Computed properties of Ru8GeSi7 (P4/mmm)

The starting structure is that of RuSi (Pm-3m), with 1/8 of the Si replaced by Ge in one ordered arrangement.

How was it computed?
r2SCAN: meta-GGA DFT (our DFT code), gave the structure
PBEsol: plane-wave DFT (our DFT code), relaxed for itself
SevenNet-l3i5: machine-learned potential, relaxed for itself
LAK: meta-GGA DFT (VASP), relaxed for itself

Computing times, on virtual CPUs of a shared AMD EPYC server
Method | k-points | One run
r2SCAN (our DFT code) | 8×8×3 | 82 s on 1 CPU
r2SCAN (VASP) | 8×8×3 | not given
PBEsol (our DFT code) | 8×8×3 | 43 s on 1 CPU
MGGAC (VASP) | 8×8×3 | not given
LAK (VASP) | 8×8×3 | not given
HSE06 (our DFT code) | 8×8×3 | 52 s on 8 CPUs
HSE12s (our DFT code) | 8×8×3 | 69 s on 8 CPUs
SevenNet-l3i5 | n/a | under 1 s on 1 CPU
PBEsol+DMFT (w2dynamics) | 8×8×4 | not given
One run is the wall time to compute the 16-atom cell from scratch, at fixed geometry with those k-points, plus any analysis of its bands, orbitals and charges, which differs between methods. DMFT's k-points and times are for primitive cells, which can have fewer atoms, and one run covers its bands and all the iterations of its loop.

The density of states is a broadened average over interpolated bands, and can be 20% or more from the value at the Fermi level itself.

Where are the atoms?
The crystal is tetragonal (P4/mmm). Its primitive cell in fractional coordinates:
a, b, c = 4.133, 4.133, 11.72 Å; α, β, γ = 90°, 90°, 90°
Si 0.5 0.5 0.2512
Si 0.5 0.5 0.5
Si 0.5 0.5 0.7488
Si 0.5 0.5 0
Si 0 0 0.2519
Si 0 0 0.5
Si 0 0 0.7481
Ge 0 0 0
Ru 0.5 0 0.1282
Ru 0.5 0 0.3759
Ru 0.5 0 0.6241
Ru 0.5 0 0.8718
Ru 0 0.5 0.1282
Ru 0 0.5 0.3759
Ru 0 0.5 0.6241
Ru 0 0.5 0.8718

What does the calculation predict?
Method | Formation energy (eV/atom) | Bulk modulus (GPa) | Density of states within 0.4 eV of E_F (states/eV per atom) | Shear modulus (GPa)
r2SCAN | −0.585 | n/a | 0.15 | n/a
PBEsol | −0.656 | 270 | 0.17 | 110
SevenNet-l3i5 | −0.582 | 268 | n/a | 61
LAK | −0.535 | n/a | 0.15 | n/a

What is known of its stability?
At 0 K, PBEsol finds no imaginary vibration at the zone centre.